Relaxed structures: Sc5As4Se

One point defect at a time was put into Sc5As4Se: Sc vacancy (site 1 of 3); Sc vacancy (site 2 of 3); O interstitial. The perfect cell has 30 atoms. Its lattice was held, and the atoms relaxed.

Sc5As4Se (Immm), relaxed in PBEsol:
{"group": "Immm", "cell": {"a": 3.827, "b": 5.401, "c": 19.134}, "sites": [["As", "4j", 0, 0.5, 0.2005], ["As", "4j", 0, 0.5, 0.4008], ["Sc", "2a", 0, 0, 0], ["Sc", "4i", 0, 0, 0.1995], ["Sc", "4i", 0, 0, 0.3957], ["Se", "2d", 0, 0.5, 0]]}

Sc5As4Se (Immm), relaxed in r2SCAN+D3(BJ):
{"group": "Immm", "cell": {"a": 3.847, "b": 5.431, "c": 19.244}, "sites": [["As", "4j", 0, 0.5, 0.2005], ["As", "4j", 0, 0.5, 0.4009], ["Sc", "2a", 0, 0, 0], ["Sc", "4i", 0, 0, 0.1994], ["Sc", "4i", 0, 0, 0.3952], ["Se", "2d", 0, 0.5, 0]]}

A neutral Sc vacancy (site 1 of 3) in Sc5As4Se (Immm), 30-atom cell, relaxed in r2SCAN:
{"group": "C2/m", "cell": {"a": 6.696, "b": 19.364, "c": 9.477, "beta": 90.11}, "sites": [["As", "4h", 0, 0.1999, 0.5], ["As", "4h", 0, 0.4011, 0.5], ["As", "8j", 0.1674, 0.2999, 0.8343], ["As", "8j", 0.1682, 0.1, 0.8327], ["Sc", "4g", 0, 0.1972, 0], ["Sc", "4g", 0, 0.3979, 0], ["Sc", "4i", 0.1655, 0.5, 0.3275], ["Sc", "8j", 0.163, 0.1033, 0.3285], ["Sc", "8j", 0.1666, 0.3013, 0.3331], ["Se", "2c", 0, 0, 0.5], ["Se", "4i", 0.1664, 0.5, 0.833]]}

A neutral Sc vacancy (site 1 of 3) in Sc5As4Se (Immm), 30-atom cell, relaxed in PBEsol:
{"group": "C2/m", "cell": {"a": 6.62, "b": 19.134, "c": 9.368, "beta": 90.12}, "sites": [["As", "4h", 0, 0.2004, 0.5], ["As", "4h", 0, 0.4009, 0.5], ["As", "8j", 0.1658, 0.0985, 0.8352], ["As", "8j", 0.1668, 0.2998, 0.8341], ["Sc", "4g", 0, 0.1978, 0], ["Sc", "4g", 0, 0.3985, 0], ["Sc", "4i", 0.1644, 0.5, 0.3278], ["Sc", "8j", 0.1637, 0.1026, 0.3295], ["Sc", "8j", 0.1672, 0.3013, 0.3324], ["Se", "2c", 0, 0, 0.5], ["Se", "4i", 0.171, 0.5, 0.8349]]}

A neutral Sc vacancy (site 1 of 3) in Sc5As4Se (Immm), 30-atom cell, relaxed in r2SCAN+D3(BJ):
{"group": "C2/m", "cell": {"a": 6.655, "b": 19.244, "c": 9.417, "beta": 90.1}, "sites": [["As", "4h", 0, 0.2, 0.5], ["As", "4h", 0, 0.4011, 0.5], ["As", "8j", 0.1672, 0.2999, 0.8343], ["As", "8j", 0.1674, 0.0994, 0.8336], ["Sc", "4g", 0, 0.1973, 0], ["Sc", "4g", 0, 0.3981, 0], ["Sc", "4i", 0.1651, 0.5, 0.3274], ["Sc", "8j", 0.1631, 0.1031, 0.3287], ["Sc", "8j", 0.1669, 0.3014, 0.3328], ["Se", "2c", 0, 0, 0.5], ["Se", "4i", 0.1684, 0.5, 0.8339]]}

A neutral Sc vacancy (site 2 of 3) in Sc5As4Se (Immm), 30-atom cell, relaxed in r2SCAN:
29
Lattice="-3.8715 -5.4636 0 7.743 -5.4636 0 -1.9357 -2.7318 9.6821" pbc="T T T"
Se -0.005 -8.19 0.003
Se 3.871 -8.195 0.009
Sc -3.865 -5.463 0.012
Sc 0 -5.464 0.05
Sc 3.865 -5.465 0.012
Se 0.005 -2.737 0.003
As -1.942 -5.463 1.895
As 1.942 -5.464 1.895
As 5.807 -5.464 1.915
Sc 1.898 -8.162 2.052
Sc -1.898 -2.766 2.052
Sc 1.936 -2.732 2.072
As -0.004 -8.207 3.883
As 3.871 -8.195 3.878
Sc -3.83 -5.476 3.856
Sc 3.83 -5.451 3.856
As 0.004 -2.72 3.883
As 1.936 -10.927 5.8
Sc -1.936 -8.195 5.79
Sc 1.911 -8.167 5.804
As -1.949 -5.463 5.818
As 1.949 -5.464 5.818
Sc -1.911 -2.76 5.804
Sc -0.003 -10.928 7.645
Sc -3.868 -5.463 7.645
Sc 0 -5.464 7.592
As -3.867 -8.203 7.761
As -0.005 -8.188 7.761
As 3.871 -8.195 7.758

A neutral Sc vacancy (site 2 of 3) in Sc5As4Se (Immm), 30-atom cell, relaxed in PBEsol:
29
Lattice="-3.8277 -5.4011 0 7.6546 -5.4005 0 -1.9139 -2.7006 9.567" pbc="T T T"
Se 3.827 -8.101 0
Sc -3.814 -5.399 0.018
Sc 0 -5.401 0.039
Sc 3.813 -5.403 0.018
Se 0.006 -2.701 0
Se 3.821 -2.7 0
As -1.89 -5.401 1.91
As 1.89 -5.401 1.91
As 5.741 -5.401 1.9
Sc 1.884 -8.076 2.003
Sc -1.884 -2.726 2.003
Sc 1.914 -2.7 2.021
As -0.001 -8.068 3.836
As 3.827 -8.101 3.834
Sc -3.795 -5.42 3.816
Sc 3.794 -5.382 3.816
As 0.001 -2.734 3.836
As 1.913 -10.802 5.728
Sc -1.914 -8.101 5.723
Sc 1.895 -8.078 5.736
As -1.897 -5.402 5.717
As 1.896 -5.4 5.717
Sc -1.895 -2.724 5.736
Sc 0 -5.401 7.534
Sc -0.014 -10.803 7.564
Sc -3.814 -5.4 7.564
As -3.823 -8.104 7.668
As -0.005 -8.099 7.668
As 3.827 -8.101 7.674

A neutral Sc vacancy (site 2 of 3) in Sc5As4Se (Immm), 30-atom cell, relaxed in r2SCAN+D3(BJ):
29
Lattice="-3.8468 -5.4305 0 7.6936 -5.4305 0 -1.9234 -2.7153 9.6222" pbc="T T T"
Se 3.847 -8.146 0.007
Sc -3.837 -5.429 0.015
Sc 0 -5.431 0.048
Sc 3.837 -5.432 0.015
Se 0.006 -2.719 0.002
Se 3.841 -2.711 0.002
As -1.92 -5.431 1.895
As 1.92 -5.431 1.895
As 5.77 -5.431 1.905
Sc 1.888 -8.113 2.033
Sc -1.888 -2.748 2.033
Sc 1.923 -2.715 2.053
Sc -3.807 -5.446 3.833
Sc 3.807 -5.415 3.833
As -0.003 -8.142 3.859
As 3.847 -8.146 3.854
As 0.003 -2.719 3.859
As 1.923 -10.861 5.763
Sc -1.923 -8.146 5.754
Sc 1.901 -8.118 5.768
As -1.927 -5.431 5.772
As 1.927 -5.43 5.772
Sc -1.901 -2.743 5.768
Sc -0.007 -10.862 7.599
Sc -3.84 -5.429 7.599
Sc 0 -5.431 7.553
As -3.842 -8.152 7.713
As -0.005 -8.14 7.713
As 3.847 -8.146 7.712

A neutral O interstitial in Sc5As4Se (Immm), 30-atom cell, relaxed in r2SCAN:
31
Lattice="-3.8715 -5.4636 0 7.743 -5.4636 0 -1.9357 -2.7318 9.6821" pbc="T T T"
Se 3.627 -8.489 0
O 5.849 -7.001 0
Sc 4.145 -5.73 0
Sc 0.088 -5.606 0
Se 0.361 -2.98 0
Se 3.95 -2.858 0
Sc -0.191 -0.272 0
Sc 5.853 -8.12 1.794
As -1.904 -5.48 1.87
As 2.046 -5.508 1.919
Sc 2.043 -2.76 2.046
Sc 1.969 -8.193 2.083
As 5.862 -5.365 2.147
As 3.987 -8.197 3.838
Sc 0.026 -5.461 3.828
As 0.051 -2.739 3.825
As 0.028 -8.191 3.925
Sc -3.77 -5.46 3.898
Sc 3.931 -5.476 3.899
As 2.051 -10.929 5.844
Sc 1.995 -8.208 5.783
As 1.964 -5.459 5.758
Sc -1.834 -2.728 5.784
Sc -1.909 -8.193 5.854
As -1.885 -5.471 5.858
As 3.926 -8.097 7.536
Sc 0.033 -10.925 7.599
Sc 0.107 -5.492 7.636
As -3.84 -8.212 7.812
As 0.11 -8.24 7.764
Sc 3.917 -10.852 7.888

A neutral O interstitial in Sc5As4Se (Immm), 30-atom cell, relaxed in PBEsol:
31
Lattice="-3.8277 -5.4011 0 7.6546 -5.4005 0 -1.9139 -2.7006 9.567" pbc="T T T"
Se 3.6 -8.391 0
O 5.785 -6.9 0
Sc 4.08 -5.653 0
Sc 0.085 -5.556 0
Se 0.342 -2.952 0
Se 3.905 -2.843 0
Sc -0.168 -0.265 0
As -1.886 -5.416 1.848
Sc -1.866 -2.632 1.773
As 2.022 -5.438 1.896
Sc 1.942 -8.095 2.049
Sc 2.021 -2.723 2.013
As 5.798 -5.304 2.121
As 3.942 -8.105 3.794
Sc 0.024 -5.4 3.783
As 0.05 -2.709 3.78
As 0.026 -8.099 3.882
Sc -3.727 -5.4 3.854
Sc 3.887 -5.412 3.856
Sc 1.974 -8.112 5.711
As 1.94 -5.399 5.685
Sc -1.813 -2.699 5.713
As 2.028 -10.805 5.773
Sc -1.89 -8.101 5.784
As -1.864 -5.409 5.787
As 3.884 -8.004 7.446
Sc 0.028 -10.796 7.518
Sc 0.107 -5.424 7.554
As -3.8 -8.116 7.719
As 0.108 -8.139 7.671
Sc -3.779 -5.333 7.794

A neutral O interstitial in Sc5As4Se (Immm), 30-atom cell, relaxed in r2SCAN+D3(BJ):
31
Lattice="-3.8468 -5.4305 0 7.6936 -5.4305 0 -1.9234 -2.7153 9.6222" pbc="T T T"
Se 3.608 -8.437 0
O 5.813 -6.954 0
Sc 4.111 -5.689 0
Sc 0.088 -5.575 0
Se 0.354 -2.964 0
Se 3.925 -2.846 0
Sc -0.181 -0.266 0
Sc 5.817 -8.074 1.786
As 2.033 -5.473 1.906
As -1.893 -5.447 1.858
Sc 2.03 -2.743 2.03
Sc 1.955 -8.144 2.067
As 5.825 -5.333 2.133
As 3.962 -8.148 3.814
Sc 0.025 -5.428 3.804
As 0.051 -2.723 3.801
As 0.027 -8.142 3.902
Sc -3.746 -5.427 3.874
Sc 3.907 -5.442 3.877
Sc 1.983 -8.158 5.745
As 1.951 -5.427 5.721
Sc -1.823 -2.712 5.748
As 2.038 -10.863 5.808
Sc -1.898 -8.143 5.818
As -1.873 -5.438 5.821
As 3.902 -8.048 7.489
Sc 0.032 -10.859 7.555
Sc 0.107 -5.458 7.592
As 0.11 -8.189 7.716
Sc 3.893 -10.79 7.836
As -3.817 -8.162 7.764
